Computed properties of ScHf2Rh3 (P4/mmm)

The starting structure is a calculated one from the Alexandria database (agm003438911).

We optimised the atoms and lattice with plane-wave r2SCAN in our DFT code, keeping the symmetry. For comparison we relaxed it with PBEsol (our DFT code).

Computing times, on virtual CPUs of a shared AMD EPYC server
Method | k-points | One run
r2SCAN (our DFT code) | 11×11×4 | 57 s on 1 CPU
PBEsol (our DFT code) | 11×11×4 | 32 s on 1 CPU
r2SCAN+rVV10 (VASP) | 11×11×4 | not given
HSE06 (our DFT code) | 9×9×3 | 39 s on 4 CPUs
One run is the wall time to compute the 6-atom cell from scratch, at fixed geometry with those k-points, plus any analysis of its bands, orbitals and charges, which differs between methods.

The plasma energy is the unscreened one, from the bands' slopes on the Fermi surface, which was sampled on a fine grid of its own, and not on the k-mesh. It is not the plasmon's energy, which is shifted by transitions between bands. Among metals that have been measured, Drude fits to optical data mostly come within 10% of such values for simple and noble metals. They are up to about 40% lower for transition metals and their compounds, and lower still for strongly correlated ones. The mean over directions is a root mean square. Spin-orbit coupling can matter with Hf: in tests on metals with 5d elements, it lowered the plasma energy by 5% typically and 17% at most. The product ρλ of resistivity and mean free path follows from the Fermi surface alone, which was sampled on a fine grid of its own, and not on the k-mesh. It assumes one mean free path λ for all electrons, and gives neither ρ nor λ by itself. The smaller it is, the less resistivity a thin film's or wire's surfaces add. As a guide to real films it is rough: among metals that have been measured, fits to resistivity against thickness match it for some, and are larger for most, at times tenfold. The mean over directions is a harmonic one. Spin-orbit coupling can matter with Hf: in tests on W and Pt, it raised ρλ by 10 to 25%.

data_ScHf2Rh3
_symmetry_space_group_name_H-M 'P4/mmm'
_symmetry_Int_Tables_number 123
_cell_length_a 3.258
_cell_length_b 3.258
_cell_length_c 9.663
_cell_angle_alpha 90
_cell_angle_beta 90
_cell_angle_gamma 90
loop_
_atom_site_label
_atom_site_fract_x
_atom_site_fract_y
_atom_site_fract_z
Sc1 0 0 0
Rh1 0.5 0.5 0.5
Rh2 0.5 0.5 0.1714
Hf1 0 0 0.3314

At 0 K, N12 in the program VASP finds no imaginary vibration at the zone centre, though the machine-learned potential PET-OMat-S finds it unstable against strain.

Method | Formation energy (eV/atom) | Volume per atom (Å³) | Drude plasma energy (mean over directions), in eV | Resistivity times mean free path, ρλ (mean over directions), in 10⁻¹⁶ Ω m²
r2SCAN | −0.956 | 17.09 | 6.06 | 7.64
PBEsol | −0.886 | 16.71 | 6.06 | 7.42

It has no band gap in r2SCAN, and the states at the Fermi level are mainly Rh d and Hf d. It has none in HSE06 either.